Relaxed structures: PtTe2

In PtTe2, one Te atom in 18 was replaced by P, Br or Bi. All runs used one cell of 27 atoms, in which the atoms and the lattice relaxed.

P substituting for Te in PtTe2 (P-3m1), 1 in 18, relaxed in r2SCAN (VASP):
{"group": "R3m", "cell": {"a": 12.065, "c": 16.561}, "sites": [["P", "3a", 0, 0, 0.0512], ["Pt", "9b", 0.2142, 0.1071, 0.1123], ["Pt", "9b", 0.2218, 0.4436, 0.1099], ["Pt", "9b", 0.2222, 0.4443, 0.4417], ["Te", "3a", 0, 0, 0.3601], ["Te", "3a", 0, 0, 0.693], ["Te", "9b", 0.1099, 0.2199, 0.8596], ["Te", "9b", 0.1104, 0.5552, 0.1919], ["Te", "9b", 0.1111, 0.2221, 0.1947], ["Te", "18c", 0.0044, 0.3373, 0.6942]]}

Br substituting for Te in PtTe2 (P-3m1), 1 in 18, relaxed in r2SCAN (VASP):
{"group": "R3m", "cell": {"a": 12.106, "c": 16.677}, "sites": [["Br", "3a", 0, 0, 0.3506], ["Pt", "9b", 0.2199, 0.4397, 0.1129], ["Pt", "9b", 0.2213, 0.1107, 0.1118], ["Pt", "9b", 0.2221, 0.1111, 0.7778], ["Te", "3a", 0, 0, 0.0274], ["Te", "3a", 0, 0, 0.6947], ["Te", "9b", 0.1105, 0.221, 0.5265], ["Te", "9b", 0.1107, 0.2214, 0.8604], ["Te", "9b", 0.1111, 0.5555, 0.8598], ["Te", "18c", 0.0014, 0.3341, 0.03]]}

Bi substituting for Te in PtTe2 (P-3m1), 1 in 18, relaxed in r2SCAN (VASP):
{"group": "R3m", "cell": {"a": 12.161, "c": 16.589}, "sites": [["Bi", "3a", 0, 0, 0.3547], ["Pt", "9b", 0.2203, 0.4407, 0.1105], ["Pt", "9b", 0.2218, 0.1109, 0.1133], ["Pt", "9b", 0.2221, 0.4441, 0.4434], ["Te", "3a", 0, 0, 0.0317], ["Te", "3a", 0, 0, 0.6949], ["Te", "9b", 0.1088, 0.2176, 0.1982], ["Te", "9b", 0.1092, 0.2184, 0.522], ["Te", "9b", 0.1105, 0.221, 0.8596], ["Te", "18c", 0.0018, 0.335, 0.6963]]}

Bi substituting for Te in PtTe2 (P-3m1), 1 in 18, relaxed in PBEsol (VASP):
{"group": "R3m", "cell": {"a": 12.146, "c": 15.444}, "sites": [["Bi", "3a", 0, 0, 0.0199], ["Pt", "9b", 0.2202, 0.4404, 0.7793], ["Pt", "9b", 0.222, 0.111, 0.778], ["Pt", "9b", 0.222, 0.444, 0.1104], ["Te", "3a", 0, 0, 0.3566], ["Te", "3a", 0, 0, 0.6907], ["Te", "9b", 0.1088, 0.2175, 0.8677], ["Te", "9b", 0.1098, 0.2196, 0.1959], ["Te", "9b", 0.1108, 0.2215, 0.531], ["Te", "18c", 0.0002, 0.3345, 0.3577]]}
